Crystal record: Na2Se2S (Cmc21)

This crystal was modelled from Cs2Te3 (Cmc21) by replacing Te by S, then replacing Cs by Na, then replacing 66.7% of the S by Se in an ordered pattern.

How was it computed?
The geometry is from r2SCAN (VASP, 450 eV cutoff) under symmetry constraints. Single-point runs followed with G0W0@PBE (VASP). Values from PBEsol (GPAW) follow a separate relaxation.

Computing times, on virtual CPUs of a shared server
Method | k-points | One run
r2SCAN (VASP) | 5×5×4 | not given
r2SCAN (GPAW) | 5×5×4 | 4.3 min on 8 CPUs
PBEsol (GPAW) | 5×5×4 | 67 s on 2 CPUs
r2SCAN+rVV10 (VASP) | 5×5×4 | not given
HSE03 (VASP) | 3×3×2 | not given
G0W0@PBE (VASP) | 2×2×2 | not given
One run is the wall time to compute the 10-atom cell from scratch, at fixed geometry with those k-points, plus any analysis of its bands, orbitals and charges, which differs between methods.

The G0W0@PBE gap is rough, as its k-mesh is coarse. The formation energy's elemental references include the S8 molecule.

Where are the atoms?
The crystal is orthorhombic (Cmc21). Its primitive cell in POSCAR format:
Na2Se2S
1.0
-3.6123 -4.7543 0
-3.6123 4.7543 0
-0.0001 0 -6.9518
S Se Na
2 4 4
Direct
0.1859 0.8141 0.8129
0.8141 0.1859 0.3129
0.9002 0.6025 0.0016
0.0998 0.3975 0.5016
0.3975 0.0998 0.0016
0.6025 0.9002 0.5016
0.8931 0.1069 0.8855
0.1069 0.8931 0.3855
0.399 0.601 0.1373
0.601 0.399 0.6373

What does the calculation predict?
Method | Band gap (eV) | Formation energy (eV/atom) | Volume per atom (Å³) | Harmonic-mean electron mass (m_e)
r2SCAN | 1.01 | −0.770 | 23.88 | 0.404
G0W0@PBE | 1.66 | n/a | n/a | n/a
PBEsol | 0.59 | −0.638 | 23.03 | n/a

In r2SCAN the gap is indirect; the valence edge is mainly Se p and S p; the conduction edge is mainly Se p and S p.

What is known of its stability?
At 0 K, the machine-learned potential PET-OMat-S+D3(BJ) finds no imaginary vibration in a supercell of 80 atoms. Its r2SCAN energy of mixing from Na2S3 and Na2Se3 in the Cmc21 structure is +27 meV/atom.